Crystal record: MgSiS3 (Cc)

MgSiS3 was built from ZnSiS3 (Cc; itself made from Ga2Se3 by substitution) by replacing Zn by Mg.

Method
We optimised the atoms and lattice with plane-wave PBEsol in VASP, keeping the symmetry. We then ran the hybrid HSE06@PBE (GPAW) on the result. For comparison we relaxed it with the machine-learned potential PET-OMAD-S+D3(BJ).

Computing times, on virtual CPUs of a shared server
Method | k-points | One run
PBEsol (VASP) | 5×5×4 | not given
GLLB-SC (GPAW) | 5×5×4 | 3.8 min on 2 CPUs
HSE06@PBE (GPAW) | 3×3×2 | 2 min on 2 CPUs
PET-OMAD-S+D3(BJ) | n/a | under 1 s on 1 CPU
One run is the wall time to compute the 10-atom cell from scratch, at fixed geometry with those k-points, plus any analysis of its bands, orbitals and charges, which differs between methods.

The HSE06@PBE k-mesh misses a band edge, which was reached by a step of 0.23 eV along the PBEsol bands. The formation energy's elemental references include the S8 molecule.

Structure
The crystal is monoclinic (Cc). Its primitive cell in extended XYZ format, in Å:
10
Lattice="0.5196 -5.8916 3.0742 0.5196 5.8916 3.0742 -6.0614 0 0.3322" pbc="T T T"
Si -2.563 0.939 3.271
Si 0.467 -0.939 3.105
S -0.619 0.771 2.226
S -3.649 -0.771 2.392
S -2.74 0.833 5.299
S 0.291 -0.833 5.133
S -3.208 2.792 2.466
S -0.177 -2.792 2.3
Mg -2.5 -2.955 3.075
Mg -5.531 2.955 3.241

Stability
At 0 K, PBEsol finds no imaginary vibration at the zone centre.

Properties
Property | Method and value
Band gap (eV) | PBEsol gives 2.65, HSE06@PBE gives 3.74
Formation energy (eV/atom) | PBEsol gives −0.912, PET-OMAD-S+D3(BJ) gives −1.013
Volume per atom (Å³) | PBEsol gives 22.16, PET-OMAD-S+D3(BJ) gives 20.81
Bulk modulus (GPa) | PBEsol gives 27, PET-OMAD-S+D3(BJ) gives 32

In PBEsol the gap is direct; the valence edge is mainly S p. GLLB-SC in the program GPAW disagrees on the band gap, giving 4.85 eV.